Crystal record: Li2TaPO6 (R3)

Li2TaPO6 was modelled from Li2TaNbO6 (R3; itself made from LiNbO3 by substitution) by replacing Nb by P.

The geometry is from PBE (our DFT code, 420 eV cutoff) under symmetry constraints. Single-point runs followed with the hybrid HSE06+D3(BJ) (our DFT code). Values from the machine-learned potential MACE-MPA-0 follow a separate relaxation.

Computing times, on virtual CPUs of a shared Intel Xeon (Granite Rapids) server
Method | k-points | One run
PBE (our DFT code) | 6×6×6 | 62 s on 1 CPU
TPSS (VASP) | 6×6×6 | not given
HSE06+D3(BJ) (our DFT code) | 4×4×4 | 3.5 min on 1 CPU
MACE-MPA-0 | n/a | 1.1 s on 1 CPU
One run is the wall time to compute the 10-atom cell from scratch, at fixed geometry with those k-points, plus any analysis of its bands, orbitals and charges, which differs between methods.

The formation energy's elemental references include orthorhombic P. In PBE, the valence edge lies off the points of symmetry and was only roughly located, which at times puts the hole mass 10% or more off.

The crystal is trigonal, R3 (No. 146, hexagonal axes), with a = 4.954 Å, c = 12.840 Å. Its sites are Li 3a (0, 0, 0.2726), 3a (0, 0, 0.7658); O 9b (0.0546, 0.3105, 0.0642), 9b (0.6176, 0.0308, 0.2425); P 3a (0, 0, 0.9919); Ta 3a (0, 0, 0.4932). Li has 6 O at 2.01 to 2.31 Å; Ta has 6 O at 1.95 to 2.02 Å; P has 6 O at 1.70 to 1.75 Å.

Property | Method and value
Band gap (eV) | PBE gives 3.58, HSE06+D3(BJ) gives 5.13
Formation energy (eV/atom) | PBE gives −2.290
Volume per atom (Å³) | PBE gives 9.10, MACE-MPA-0 gives 9.19
Bulk modulus (GPa) | PBE gives 174, MACE-MPA-0 gives 157
Harmonic-mean electron mass (m_e) | PBE gives 1.204
Harmonic-mean hole mass (m_e) | PBE gives 2.60
Shear modulus (GPa) | PBE gives 128, MACE-MPA-0 gives 121
Debye temperature from elasticity (K) | PBE gives 736, MACE-MPA-0 gives 715
Highest TO phonon at Γ (cm⁻¹) | PBE gives 902, MACE-MPA-0 gives 863

In PBE the gap is indirect; the valence edge is mainly O p; the conduction edge is mainly Ta d and O p.

At 0 K, PBE finds no imaginary vibration at the zone centre.